Relaxed structures: HfSiO4

Films of HfSiO4 with (010) faces were cut to different thicknesses. Each has the bulk's composition, and bare surfaces. Indices refer to the conventional cell of the ordered crystal (Cmmm). The in-plane lattice was held at the bulk's, and all atoms relaxed.

HfSiO4 (Cmmm), relaxed in PBEsol (GPAW):
{"group": "Cmmm", "cell": {"a": 6.364, "b": 6.529, "c": 2.957}, "sites": [["Hf", "2a", 0, 0, 0], ["O", "4h", 0.2212, 0, 0.5], ["O", "4i", 0, 0.3215, 0], ["Si", "2c", 0, 0.5, 0.5]]}

The (010) surface of HfSiO4 (Cmmm), 6.5 Å film, relaxed in PBEsol (GPAW):
12
Lattice="2.9567 0 0 0 6.3641 0 0 0 18.5773" pbc="T T F"
O 0 0 6.346
Si 1.478 0 7.253
O 1.478 1.829 7.482
O 1.478 4.535 7.482
Hf 0 3.182 7.924
O 0 0 8.723
O 0 3.182 9.854
Hf 0 0 10.653
O 1.478 1.353 11.095
O 1.478 5.011 11.095
Si 1.478 3.182 11.325
O 0 3.182 12.231

The (010) surface of HfSiO4 (Cmmm), 9.8 Å film, relaxed in PBEsol (GPAW):
18
Lattice="2.9567 0 0 0 6.3641 0 0 0 21.8281" pbc="T T F"
O 0 0 6.457
Si 1.478 0 7.409
O 1.478 1.847 7.475
O 1.478 4.518 7.475
Hf 0 3.182 7.789
O 0 0 8.822
O 0 3.182 9.763
Hf 0 0 10.914
O 1.478 1.445 10.914
Si 1.478 3.182 10.914
O 1.478 4.919 10.914
O 0 3.182 12.066
O 0 0 13.006
Hf 0 3.182 14.039
Si 1.478 0 14.419
O 1.478 1.847 14.353
O 1.478 4.518 14.353
O 0 0 15.372

The (010) surface of HfSiO4 (Cmmm), 13.0 Å film, relaxed in PBEsol (GPAW):
24
Lattice="2.9567 0 0 0 6.3641 0 0 0 25.0788" pbc="T T F"
O 0 0 6.354
Si 1.478 0 7.286
O 1.478 1.843 7.447
O 1.478 4.521 7.447
Hf 0 3.182 7.844
O 0 0 8.72
O 0 3.182 9.803
Hf 0 0 10.724
O 1.478 1.415 10.922
O 1.478 4.949 10.922
Si 1.478 3.182 11.071
O 0 3.182 12.139
O 0 0 12.94
Si 1.478 0 14.007
O 1.478 1.767 14.157
O 1.478 4.597 14.157
Hf 0 3.182 14.355
O 0 0 15.276
O 0 3.182 16.359
Hf 0 0 17.235
O 1.478 1.339 17.632
O 1.478 5.026 17.632
Si 1.478 3.182 17.793
O 0 3.182 18.725
